NbRu5CoAl5 (I-4m2)

NbRu5CoAl5 was built from NbRu5NiAl5 (I-4m2; itself made from RuAl by substitution) by replacing Ni by Co.

Structure relaxed by r2SCAN in a DFT program. Relaxed separately: the hybrid HSEsol+SOC, PBEsol and the machine-learned potential SevenNet-l3i5.

Computing times, on virtual CPUs of a shared AMD EPYC server
Method | k-points | One run
r2SCAN | 7×7×7 | 76 s on 1 CPU
PBEsol | 7×7×7 | 49 s on 1 CPU
r2SCAN+rVV10 | 7×7×7 | 2.5 min on 2 CPUs
HSEsol+SOC | 7×7×7 | 12 min on 16 CPUs
SevenNet-l3i5 | n/a | under 1 s on 1 CPU
PBEsol+DMFT (w2dynamics) | 8×8×8 | not given
One run is the wall time to compute the 12-atom cell from scratch, at fixed geometry with those k-points, plus any analysis of its bands, orbitals and charges, which differs between methods. DMFT's k-points and times are for primitive cells, which can have fewer atoms, and one run covers its bands and all the iterations of its loop.

The properties listed below are for a state with no moment on Co. HSEsol+SOC tends to make a metal's bands too wide and its moments too large, so a GGA is often nearer to measurement. HSEsol is HSE06's screened hybrid on PBEsol in place of PBE. The density of states is a broadened average over interpolated bands, and can be 20% or more from the value at the Fermi level itself.

Formation energy (eV/atom): r2SCAN gives −0.701, PBEsol gives −0.633, SevenNet-l3i5 gives −0.654
Volume per atom (Å³): r2SCAN gives 13.42, HSEsol+SOC gives 13.03, PBEsol gives 13.31, SevenNet-l3i5 gives 13.86
Bulk modulus (GPa): r2SCAN gives 222, PBEsol gives 222, SevenNet-l3i5 gives 212
Density of states within 0.4 eV of E_F (states/eV per atom): r2SCAN gives 0.53, HSEsol+SOC gives 0.33, PBEsol gives 0.59
Shear modulus (GPa): r2SCAN gives 120, PBEsol gives 114, SevenNet-l3i5 gives 69
Debye temperature from elasticity (K): r2SCAN gives 534, PBEsol gives 520, SevenNet-l3i5 gives 412

It has no band gap in r2SCAN, and the states at the Fermi level are mainly Ru d. It has none in HSEsol+SOC either. Dynamical mean-field theory (PBEsol+DMFT in w2dynamics; U = 7.3 eV and J = 0.88 eV on Co d; U = 3 eV and J = 0.48 eV on Nb d; U = 4.7 eV and J = 0.62 eV on Ru d) describes the paramagnet at 600 K. Such results depend on U and J. The paramagnet is a Fermi liquid. It has a mass enhancement of 1.2 and no large unscreened d moment.

At 0 K, PBEsol finds no imaginary vibration at the zone centre.

data_NbRu5CoAl5
_symmetry_space_group_name_H-M 'I-4m2'
_symmetry_Int_Tables_number 119
_cell_length_a 4.238
_cell_length_b 4.238
_cell_length_c 17.931
_cell_angle_alpha 90
_cell_angle_beta 90
_cell_angle_gamma 90
loop_
_atom_site_label
_atom_site_fract_x
_atom_site_fract_y
_atom_site_fract_z
Al1 0 0 0
Al2 0 0 0.3291
Al3 0 0 0.1694
Co1 0 0.5 0.25
Nb1 0 0 0.5
Ru1 0.5 0 0.0866
Ru2 0 0.5 0.0882
Ru3 0.5 0 0.25